Trigonal KGaO2 from first principles

KGaO2 was derived from KInO2 (P-3m1) by replacing In by Ga.

r2SCAN: meta-GGA DFT (VASP), gave the structure
HSE06: hybrid DFT (VASP), at the r2SCAN geometry
PBEsol: plane-wave DFT (VASP), relaxed for itself

Computing times, on virtual CPUs of a shared Intel Xeon server
Method | k-points | One run
r2SCAN (VASP) | 11×11×5 | 72 s on 1 CPU
PBEsol (VASP) | 11×11×5 | 27 s on 1 CPU
MGGAC (VASP) | 11×11×5 | 91 s on 1 CPU
mBJ (VASP) | 11×11×5 | 83 s on 1 CPU
HSE06 (VASP) | 6×6×3 | 5.6 min on 2 CPUs
DD-r2SCANH (VASP) | 6×6×3 | 6.3 min on 2 CPUs
HSE06+BSE (VASP) | 11×11×5 | 14 min on 16 CPUs
One run is the wall time to compute the 4-atom cell from scratch, at fixed geometry with those k-points, plus any analysis of its bands, orbitals and charges, which differs between methods. One run of DD-r2SCANH (VASP) leaves out the run for its permittivity. The time of a method with +BSE in its name includes its semilocal bands and screening, but not the run whose gap it borrows.

For the thermal conductivity, force constants were fitted to randomly displaced supercells, with k-meshes of their own, for the phonons' Boltzmann equation with three-phonon, four-phonon and isotope scattering. The crystal is perfect, ordered and at its 0 K volume, and conduction and scattering by electrons are left out. With r2SCAN or PBEsol, half of about 90 measured crystals came within a fifth and nine in ten within a factor of 2, not counting the softest and most anharmonic, for which no value is given. Heat that tunnels between modes is added, by Wigner's formula. Where no program gave Born charges under r2SCAN, PBEsol's were used, which in eleven tests changed a value by up to 4%. A learned potential lacks long-range dipole forces, and is typically 10 to 25% from DFT.

The crystal is trigonal, P-3m1 (No. 164), with a = 3.031 Å, c = 6.144 Å. Its sites are O 2d (1/3, 2/3, 0.329); K 1a (0, 0, 0); Ga 1b (0, 0, 1/2).

Property | r2SCAN | HSE06 | PBEsol
Band gap (eV) | 4.10 | 5.04 | 3.35
Formation energy (eV/atom) | −1.887 | n/a | −1.755
Volume per atom (Å³) | 12.22 | n/a | 12.19
Mean lattice thermal conductivity at 300 K (W/(m K)) | 10.8 | n/a | 9.2
Mean static permittivity | n/a | n/a | 12.5

In r2SCAN the gap is indirect; the valence edge is mainly O p; the conduction edge is mainly Ga s and O s. The hybrid DD-r2SCANH in the program VASP disagrees on the band gap, giving 6.37 eV. Excitons were added by the Bethe-Salpeter equation (HSE06+BSE, in VASP), on r2SCAN bands moved rigidly to the gap of HSE06. The equation's k-mesh and limited bands can put its refractive index 5% off, or 10% near the absorption edge. HSE06's gap is often 1 to 3 eV too narrow in a wide-gap crystal, and about 1 eV in a thin film, which puts the excitons too low by as much, and an index up to 15% too high. In HSE06+BSE, the mean refractive index at 589 nm is 1.96.

At 0 K, r2SCAN finds no imaginary vibration at the zone centre.